Tetragonal NaLi2AgI4 from first principles

The starting structure is a calculated one from the Alexandria database (agm004850978).

The geometry is from r2SCAN (our DFT code, 500 eV cutoff) under symmetry constraints. Single-point runs followed with the hybrid HSE06 (VASP). Values from PBEsol (our DFT code) and the machine-learned potential MACE-MPA-0 follow a separate relaxation.

Computing times, on virtual CPUs of a shared Intel Xeon server
Method | k-points | One run
r2SCAN (our DFT code) | 6×6×6 | 3.2 min on 1 CPU
PBEsol (our DFT code) | 6×6×6 | 1.7 min on 1 CPU
r2SCAN+D4 (our DFT code) | 6×6×6 | 1.9 min on 1 CPU
TPSSh (VASP) | 3×3×3 | not given
HSE06 (VASP) | 3×3×3 | not given
MACE-MPA-0 | n/a | under 1 s on 1 CPU
One run is the wall time to compute the 8-atom cell from scratch, at fixed geometry with those k-points, plus any analysis of its bands, orbitals and charges, which differs between methods.

Spin-orbit coupling is left out of the properties listed below, though the crystal holds I. The formation energy's elemental references include the I2 molecule.

data_NaLi2AgI4
_symmetry_space_group_name_H-M 'I-42m'
_symmetry_Int_Tables_number 121
_cell_length_a 6.626
_cell_length_b 6.626
_cell_length_c 13.205
_cell_angle_alpha 90
_cell_angle_beta 90
_cell_angle_gamma 90
loop_
_atom_site_label
_atom_site_fract_x
_atom_site_fract_y
_atom_site_fract_z
Li1 0 0.5 0.25
Na1 0 0 0
Ag1 0 0 0.5
I1 0.262 0.262 0.1353

Na has 4 I at 3.04 Å; Li has 4 I at 2.79 Å; Ag has 4 I at 2.86 Å.

At 0 K, r2SCAN finds no imaginary vibration at the zone centre.

Property | r2SCAN | HSE06 | PBEsol | MACE-MPA-0
Band gap (eV) | 3.69 | 4.23 | 3.07 | n/a
Formation energy (eV/atom) | −1.235 | n/a | −1.101 | −1.115
Volume per atom (Å³) | 36.23 | n/a | 34.92 | 37.44
Mean static permittivity | 5.0 | n/a | 5.2 | n/a
Bulk modulus (GPa) | n/a | n/a | 17 | 15
Harmonic-mean electron mass (m_e) | 0.337 | n/a | 0.305 | n/a
Harmonic-mean hole mass (m_e) | 1.11 | n/a | 0.98 | n/a
Long-wavelength refractive index | 1.79 | n/a | 1.87 | n/a

In r2SCAN the gap is direct; the valence edge is mainly I p and Ag d.